Relaxed structures: Ni2Si

The amount of Au in Ni2Si was varied, by putting it in place of one Ni atom (site 2 of 2) in cells of 24 and 12 atoms. In each cell the atoms and the lattice relaxed.

Au substituting for Ni (site 2 of 2) in Ni2Si (Pnma), 6.25% Au, relaxed in PBEsol (VASP):
24
Lattice="-4.9668 3.744 0.0372 4.9668 3.744 -0.0372 0.0533 3.744 -7.0805" pbc="T T T"
Ni 3.433 6.528 -6.692
Ni -1.534 6.576 -6.655
Si 1.055 6.482 -6.212
Si -3.912 6.622 -6.175
Ni -0.161 8.424 -5.602
Ni -0.197 4.68 -5.544
Ni 2.328 4.68 -5.07
Ni -2.655 4.68 -4.868
Si 3.554 6.556 -4.377
Si -1.413 6.548 -4.339
Ni 0.858 2.785 -3.962
Ni 0.858 6.575 -3.962
Ni -0.78 4.68 -3.096
Ni -0.902 8.424 -3.109
Si 1.517 4.68 -2.908
Si -3.58 4.68 -2.676
Ni -2.269 2.86 -2.115
Ni -2.269 6.499 -2.115
Ni 0.194 2.834 -1.491
Ni 0.194 6.526 -1.491
Si -1.143 4.68 -0.844
Si 4.159 4.68 -0.81
Ni -3.385 4.68 -0.375
Au 1.724 4.68 -0.443

Au substituting for Ni (site 2 of 2) in Ni2Si (Pnma), 12.5% Au, relaxed in PBEsol (VASP):
12
Lattice="0 -3.7403 0 -5.017 0 0.1131 0.1656 0 -7.2512" pbc="T T T"
Ni -1.33 -0.935 -6.855
Si -3.935 -0.935 -6.156
Ni -0.152 -2.805 -5.645
Ni -2.639 -2.805 -4.963
Si -1.368 -0.935 -4.46
Ni -4.113 -0.935 -3.932
Ni -0.807 -2.805 -3.176
Si -3.508 -2.805 -2.809
Ni -2.236 -0.935 -2.186
Ni -4.786 -0.935 -1.468
Si -0.93 -2.805 -0.884
Au -3.304 -2.805 -0.295
